Relaxed structures: TaPt3Se8

In TaPt3Se8, every Ta atom was replaced by V or Nb. Each began in the structure of TaPt3Se8, and the atoms and the lattice relaxed within its symmetry.

TaPt3Se8 (P2/m), unstable to distortion according to a learned potential, relaxed in LDA (SIESTA):
{"group": "P2/m", "cell": {"a": 5.425, "b": 3.664, "c": 12.541, "beta": 90.64}, "sites": [["Pt", "1b", 0, 0.5, 0], ["Pt", "2m", 0.0084, 0, 0.7457], ["Se", "2m", 0.2477, 0, 0.0877], ["Se", "2m", 0.2842, 0, 0.5808], ["Se", "2n", 0.2564, 0.5, 0.8344], ["Se", "2n", 0.2635, 0.5, 0.3322], ["Ta", "1f", 0, 0.5, 0.5]]}

VPt3Se8 (P2/m), spin-polarized, relaxed in LDA (SIESTA):
{"group": "P2/m", "cell": {"a": 5.163, "b": 3.655, "c": 12.698, "beta": 90.16}, "sites": [["Pt", "1b", 0, 0.5, 0], ["Pt", "2m", 0.0029, 0, 0.2535], ["Se", "2m", 0.2595, 0, 0.9146], ["Se", "2m", 0.2724, 0, 0.4209], ["Se", "2n", 0.2625, 0.5, 0.1679], ["Se", "2n", 0.2652, 0.5, 0.6649], ["V", "1f", 0, 0.5, 0.5]]}

NbPt3Se8 (P2/m), unstable to distortion according to a learned potential, relaxed in LDA (SIESTA):
{"group": "P2/m", "cell": {"a": 5.391, "b": 3.671, "c": 12.556, "beta": 90.82}, "sites": [["Nb", "1f", 0, 0.5, 0.5], ["Pt", "1b", 0, 0.5, 0], ["Pt", "2m", 0.0085, 0, 0.746], ["Se", "2m", 0.2483, 0, 0.0879], ["Se", "2m", 0.2874, 0, 0.5822], ["Se", "2n", 0.258, 0.5, 0.8345], ["Se", "2n", 0.2651, 0.5, 0.3312]]}
